Relaxed structures: Cd2Hg2SeTe3

The amount of Al in Cd2Hg2SeTe3 was varied, by putting it in place of one Hg atom in cells of 32 and 16 atoms. In each cell the atoms and the lattice relaxed.

Cd2Hg2SeTe3 (P-4m2), relaxed in PBEsol (our DFT code):
{"group": "P-4m2", "cell": {"a": 4.535, "c": 12.743}, "sites": [["Cd", "2g", 0, 0.5, 0.3891], ["Hg", "2g", 0, 0.5, 0.8699], ["Se", "1c", 0.5, 0.5, 0.5], ["Te", "1b", 0.5, 0.5, 0], ["Te", "2e", 0, 0, 0.2602]]}

Cd2Hg2SeTe3 (P-4m2), relaxed in LDA (Quantum ESPRESSO):
{"group": "P-4m2", "cell": {"a": 4.493, "c": 12.619}, "sites": [["Cd", "2g", 0, 0.5, 0.3897], ["Hg", "2g", 0, 0.5, 0.8695], ["Se", "1c", 0.5, 0.5, 0.5], ["Te", "1b", 0.5, 0.5, 0], ["Te", "2e", 0, 0, 0.2609]]}

Cd2Hg2SeTe3 (P-4m2), relaxed in vdW-DF2 (VASP):
{"group": "P-4m2", "cell": {"a": 4.77, "c": 13.475}, "sites": [["Cd", "2g", 0, 0.5, 0.3898], ["Hg", "2g", 0, 0.5, 0.8686], ["Se", "1c", 0.5, 0.5, 0.5], ["Te", "1b", 0.5, 0.5, 0], ["Te", "2e", 0, 0, 0.2629]]}

Cd2Hg2SeTe3 (P-4m2), relaxed in r2SCAN+D4+SOC (our DFT code):
{"group": "P-4m2", "cell": {"a": 4.551, "c": 12.783}, "sites": [["Cd", "2g", 0, 0.5, 0.3889], ["Hg", "2g", 0, 0.5, 0.8703], ["Se", "1c", 0.5, 0.5, 0.5], ["Te", "1b", 0.5, 0.5, 0], ["Te", "2e", 0, 0, 0.2594]]}

Cd2Hg2SeTe3 (P-4m2), relaxed in HSE06 (our DFT code):
{"group": "P-4m2", "cell": {"a": 4.576, "c": 12.869}, "sites": [["Cd", "2g", 0, 0.5, 0.3883], ["Hg", "2g", 0, 0.5, 0.8704], ["Se", "1c", 0.5, 0.5, 0.5], ["Te", "1b", 0.5, 0.5, 0], ["Te", "2e", 0, 0, 0.2591]]}

Al substituting for Hg in Cd2Hg2SeTe3 (P-4m2), 12.5% Al, relaxed in r2SCAN (our DFT code):
32
Lattice="0 9.1788 0 -9.1468 0 0 4.5734 4.5894 12.8277" pbc="T T T"
Te -6.86 2.167 0.124
Te -6.86 7.011 0.124
Hg -2.287 9.179 1.493
Hg -6.86 4.589 1.734
Al -6.86 9.179 1.673
Hg -2.287 4.589 1.757
Te -4.682 9.179 3.208
Te 0.109 9.179 3.208
Te -4.578 4.589 3.406
Te 0.004 4.589 3.406
Cd -4.629 2.257 4.992
Cd 0.056 2.257 4.992
Cd -4.629 6.922 4.992
Cd 0.056 6.922 4.992
Se -2.287 6.945 6.33
Se -2.287 11.413 6.33
Se 2.287 6.934 6.473
Se 2.287 11.423 6.473
Cd -2.287 4.589 7.668
Cd 2.287 4.589 7.816
Cd -2.287 9.179 7.831
Cd 2.287 9.179 7.984
Te -4.53 4.589 9.415
Te -0.044 4.589 9.415
Te -4.515 9.179 9.575
Te -0.058 9.179 9.575
Hg -4.574 6.815 11.154
Hg 0.001 6.815 11.154
Hg -4.574 11.543 11.154
Hg 0.001 11.543 11.154
Te 2.287 6.945 12.821
Te 2.287 11.412 12.821

Al substituting for Hg in Cd2Hg2SeTe3 (P-4m2), 12.5% Al, relaxed in PBEsol (our DFT code):
32
Lattice="0 9.0876 0 -9.057 0 0 4.5285 4.5438 12.7148" pbc="T T T"
Te -6.793 2.17 0.111
Te -6.793 6.917 0.111
Hg -2.264 9.088 1.526
Al -6.793 9.088 1.649
Hg -6.793 4.544 1.731
Hg -2.264 4.544 1.697
Te -4.625 9.088 3.192
Te 0.097 9.088 3.192
Te -4.518 4.544 3.359
Te -0.01 4.544 3.359
Cd -4.581 2.243 4.945
Cd 0.052 2.243 4.945
Cd -4.581 6.844 4.945
Cd 0.052 6.844 4.945
Se -2.264 6.869 6.279
Se -2.264 11.306 6.279
Se 2.264 6.858 6.413
Se 2.264 11.318 6.413
Cd -2.264 4.544 7.618
Cd 2.264 4.544 7.76
Cd -2.264 9.088 7.762
Cd 2.264 9.088 7.9
Te -4.486 4.544 9.346
Te -0.043 4.544 9.346
Te -4.476 9.088 9.486
Te -0.053 9.088 9.486
Hg -4.523 6.756 11.058
Hg -0.005 6.756 11.058
Hg -4.523 11.42 11.058
Hg -0.005 11.42 11.058
Te 2.264 6.858 12.703
Te 2.264 11.317 12.703

Al substituting for Hg in Cd2Hg2SeTe3 (P-4m2), 12.5% Al, relaxed in vdW-DF2 (VASP):
32
Lattice="0 9.5376 0 -9.5257 0 0 4.7629 4.7688 13.4274" pbc="T T T"
Te -2.381 2.507 0.004
Te -2.381 7.03 0.004
Te -7.144 2.202 0.165
Te -7.144 7.335 0.165
Hg -2.381 9.538 1.451
Hg -7.144 4.769 1.778
Al -7.144 9.538 1.805
Hg -2.381 4.769 1.986
Te -4.882 9.538 3.344
Te 0.119 9.538 3.344
Te -4.814 4.769 3.614
Te 0.052 4.769 3.614
Cd -4.831 2.318 5.221
Cd 0.068 2.318 5.221
Cd -4.831 7.22 5.221
Cd 0.068 7.22 5.221
Se -2.381 7.215 6.608
Se -2.381 11.86 6.608
Se 2.381 7.211 6.78
Se 2.381 11.865 6.78
Cd -2.381 4.769 8.02
Cd 2.381 4.769 8.181
Cd -2.381 9.538 8.174
Cd 2.381 9.538 8.371
Te -4.717 4.769 9.823
Te -0.046 4.769 9.823
Te -4.69 9.538 9.992
Te -0.072 9.538 9.992
Hg -4.764 7.079 11.668
Hg 0.001 7.079 11.668
Hg -4.764 11.996 11.668
Hg 0.001 11.996 11.668

Al substituting for Hg in Cd2Hg2SeTe3 (P-4m2), 12.5% Al, relaxed in r2SCAN+D4+SOC (our DFT code):
32
Lattice="0 9.1257 0 -9.0953 0 0 4.5477 4.5628 12.745" pbc="T T T"
Te -6.822 2.167 0.114
Te -6.822 6.959 0.114
Hg -2.274 9.126 1.505
Al -6.822 9.126 1.649
Hg -6.822 4.563 1.717
Hg -2.274 4.563 1.722
Te -4.652 9.126 3.183
Te 0.105 9.126 3.183
Te -4.547 4.563 3.366
Te -0.001 4.563 3.366
Cd -4.602 2.247 4.956
Cd 0.055 2.247 4.956
Cd -4.602 6.878 4.956
Cd 0.055 6.878 4.956
Se -2.274 6.904 6.29
Se -2.274 11.347 6.29
Se 2.274 6.893 6.432
Se 2.274 11.358 6.432
Cd -2.274 4.563 7.623
Cd 2.274 4.563 7.773
Cd -2.274 9.126 7.785
Cd 2.274 9.126 7.937
Te -4.503 4.563 9.369
Te -0.045 4.563 9.369
Te -4.49 9.126 9.525
Te -0.057 9.126 9.525
Hg -4.548 6.777 11.088
Hg 0 6.777 11.088
Hg -4.548 11.474 11.088
Hg 0 11.474 11.088
Te 2.274 6.895 12.738
Te 2.274 11.356 12.738

Al substituting for Hg in Cd2Hg2SeTe3 (P-4m2), 12.5% Al, relaxed in HSE06 (our DFT code):
32
Lattice="0 9.1703 0 -9.1318 0 0 4.5659 4.5852 12.8631" pbc="T T T"
Te -6.849 2.17 0.123
Te -6.849 7 0.123
Hg -2.283 9.17 1.553
Hg -6.849 4.585 1.735
Hg -2.283 4.585 1.703
Al -6.849 9.17 1.666
Te -4.684 9.17 3.22
Te 0.118 9.17 3.22
Te -4.557 4.585 3.379
Te -0.008 4.585 3.379
Cd -4.616 2.271 4.993
Cd 0.05 2.271 4.993
Cd -4.616 6.899 4.993
Cd 0.05 6.899 4.993
Se -2.283 6.927 6.355
Se -2.283 11.414 6.355
Se 2.283 6.913 6.481
Se 2.283 11.428 6.481
Cd -2.283 4.585 7.731
Cd 2.283 4.585 7.865
Cd -2.283 9.17 7.853
Cd 2.283 9.17 7.984
Te -4.526 4.585 9.476
Te -0.04 4.585 9.476
Te -4.515 9.17 9.597
Te -0.051 9.17 9.597
Hg -4.567 6.826 11.191
Hg 0.001 6.826 11.191
Hg -4.567 11.515 11.191
Hg 0.001 11.515 11.191
Te 2.283 6.911 12.861
Te 2.283 11.43 12.861

Al substituting for Hg in Cd2Hg2SeTe3 (P-4m2), 12.5% Al, relaxed in LDA (CP2K):
32
Lattice="0 9.0341 0 -8.9967 0 0 4.4984 4.517 12.6397" pbc="T T T"
Te -6.748 2.155 0.112
Te -6.748 6.879 0.112
Al -6.748 9.034 1.638
Hg -2.249 9.034 1.554
Hg -6.748 4.517 1.707
Hg -2.249 4.517 1.678
Te -4.599 9.034 3.178
Te 0.101 9.034 3.178
Te -4.49 4.517 3.332
Te -0.008 4.517 3.332
Cd -4.549 2.232 4.918
Cd 0.051 2.232 4.918
Cd -4.549 6.802 4.918
Cd 0.051 6.802 4.918
Se -2.249 6.827 6.243
Se -2.249 11.241 6.243
Se 2.249 6.814 6.375
Se 2.249 11.254 6.375
Cd -2.249 4.517 7.571
Cd 2.249 4.517 7.715
Cd -2.249 9.034 7.707
Cd 2.249 9.034 7.845
Te -4.455 4.517 9.295
Te -0.044 4.517 9.295
Te -4.445 9.034 9.424
Te -0.053 9.034 9.424
Hg -4.489 6.721 10.992
Hg -0.01 6.721 10.992
Hg -4.489 11.347 10.992
Hg -0.01 11.347 10.992
Te 2.249 6.805 12.632
Te 2.249 11.263 12.632

Al substituting for Hg in Cd2Hg2SeTe3 (P-4m2), 25% Al, relaxed in r2SCAN (our DFT code):
16
Lattice="-4.5882 4.5896 0 -4.5882 -4.5896 0 4.5882 0 12.7519" pbc="T T T"
Te -6.882 -2.139 0.123
Te -6.882 2.139 0.123
Hg -2.294 0 1.648
Al -6.882 0 1.69
Te -4.73 0 3.242
Te 0.141 0 3.242
Cd -4.588 -2.295 4.952
Cd -4.588 2.295 4.952
Se -2.294 -2.242 6.339
Se -2.294 2.242 6.339
Cd 2.294 0 7.689
Cd -2.294 0 7.858
Te -4.643 0 9.431
Te 0.055 0 9.431
Hg 0 -2.295 11.102
Hg 0 2.295 11.102

Al substituting for Hg in Cd2Hg2SeTe3 (P-4m2), 25% Al, relaxed in PBEsol (our DFT code):
16
Lattice="-4.541 4.5387 0 -4.541 -4.5387 0 4.541 0 12.6602" pbc="T T T"
Te -6.812 -2.141 0.103
Te -6.812 2.141 0.103
Al -6.812 0 1.663
Hg -2.271 0 1.651
Te -4.665 0 3.219
Te 0.124 0 3.219
Cd -4.541 -2.269 4.919
Cd -4.541 2.269 4.919
Se -2.271 -2.22 6.299
Se -2.271 2.22 6.299
Cd 2.271 0 7.643
Cd -2.271 0 7.802
Te -4.593 0 9.37
Te 0.052 0 9.37
Hg 0 -2.269 11.022
Hg 0 2.269 11.022

Al substituting for Hg in Cd2Hg2SeTe3 (P-4m2), 25% Al, relaxed in LDA (Quantum ESPRESSO):
16
Lattice="-4.4977 4.4931 0 -4.4977 -4.4931 0 4.4977 0 12.5348" pbc="T T T"
Te -6.747 -2.125 0.098
Te -6.747 2.125 0.098
Al -6.747 0 1.648
Hg -2.249 0 1.643
Te -4.617 0 3.195
Te 0.12 0 3.195
Cd -4.498 -2.247 4.875
Cd -4.498 2.247 4.875
Se -2.249 -2.196 6.237
Se -2.249 2.196 6.237
Cd 2.249 0 7.556
Cd -2.249 0 7.722
Te -4.552 0 9.269
Te 0.054 0 9.269
Hg 0 -2.247 10.913
Hg 0 2.247 10.913

Al substituting for Hg in Cd2Hg2SeTe3 (P-4m2), 25% Al, relaxed in vdW-DF2 (VASP):
16
Lattice="-4.7398 4.7991 0 -4.7398 -4.7991 0 4.7398 0 13.3386" pbc="T T T"
Te -7.11 -2.158 0.184
Te -7.11 2.158 0.184
Hg -2.37 0 1.601
Al -7.11 0 1.853
Te -4.879 0 3.409
Te 0.139 0 3.409
Cd -4.74 -2.4 5.158
Cd -4.74 2.4 5.158
Se -2.37 -2.345 6.631
Se -2.37 2.345 6.631
Cd 2.37 0 8.032
Cd -2.37 0 8.206
Te -4.8 0 9.854
Te 0.06 0 9.854
Hg 0 -2.4 11.603
Hg 0 2.4 11.603

Al substituting for Hg in Cd2Hg2SeTe3 (P-4m2), 25% Al, relaxed in r2SCAN+D4+SOC (our DFT code):
16
Lattice="-4.5657 4.5622 0 -4.5657 -4.5622 0 4.5657 0 12.6666" pbc="T T T"
Te -6.849 -2.141 0.11
Te -6.849 2.141 0.11
Hg -2.283 0 1.644
Al -6.849 0 1.663
Te -4.703 0 3.211
Te 0.137 0 3.211
Cd -4.566 -2.281 4.919
Cd -4.566 2.281 4.919
Se -2.283 -2.225 6.299
Se -2.283 2.225 6.299
Cd 2.283 0 7.637
Cd -2.283 0 7.818
Te -4.624 0 9.381
Te 0.058 0 9.381
Hg 0 -2.281 11.033
Hg 0 2.281 11.033

Al substituting for Hg in Cd2Hg2SeTe3 (P-4m2), 25% Al, relaxed in HSE06 (our DFT code):
16
Lattice="-4.5542 4.6294 0 -4.5542 -4.6294 0 4.5542 0 12.7666" pbc="T T T"
Te -6.831 -2.139 0.133
Te -6.831 2.139 0.133
Hg -2.277 0 1.558
Al -6.831 0 1.702
Te -4.679 0 3.248
Te 0.125 0 3.248
Cd -4.554 -2.315 4.936
Cd -4.554 2.315 4.936
Se -2.277 -2.267 6.36
Se -2.277 2.267 6.36
Cd 2.277 0 7.712
Cd -2.277 0 7.863
Te -4.607 0 9.48
Te 0.052 0 9.48
Hg 0 -2.315 11.109
Hg 0 2.315 11.109
